Computed properties of CaHfSi2 (Amm2)

The starting structure is that of YbSi (Cmcm), with Yb replaced by equal parts of Ca and Hf in one ordered arrangement.

LDA: plane-wave DFT (GPAW), gave the structure
MACE-MPA-0: machine-learned potential, relaxed for itself

Computing times, on virtual CPUs of a shared server
Method | k-points | One run
LDA (GPAW) | 10×10×10 | 1.9 min on 2 CPUs
MACE-MPA-0 | n/a | under 1 s on 1 CPU
One run is the wall time to compute the 4-atom cell from scratch, at fixed geometry with those k-points, plus any analysis of its bands, orbitals and charges, which differs between methods.

The density of states is a broadened average over interpolated bands, and can be 20% or more from the value at the Fermi level itself. The Fermi velocity is from interpolated bands, which at times puts it 10 to 20% too low.

The crystal is orthorhombic (Amm2). Its primitive cell in POSCAR format:
CaHfSi2
1.0
3.6734 0 0
0 1.9988 5.0714
0 -1.9988 5.0714
Si Ca Hf
2 1 1
Direct
0.5 0.5726 0.5726
0 0.4171 0.4171
0 0.1457 0.1457
0.5 0.8646 0.8646

Property | LDA | MACE-MPA-0
Formation energy (eV/atom) | −0.573 | −0.484
Volume per atom (Å³) | 18.62 | 19.34
Bulk modulus (GPa) | n/a | 95
Density of states at E_F (states/eV per atom) | 0.43 | n/a
Shear modulus (GPa) | n/a | 62
Debye temperature from elasticity (K) | n/a | 399
Highest phonon at Γ (cm⁻¹) | n/a | 348
Mean Fermi velocity (10⁵ m/s) | 4.6 | n/a

It has no band gap in LDA, and the states at the Fermi level are mainly Hf d.

At 0 K, LDA in the program VASP finds no imaginary vibration at the zone centre.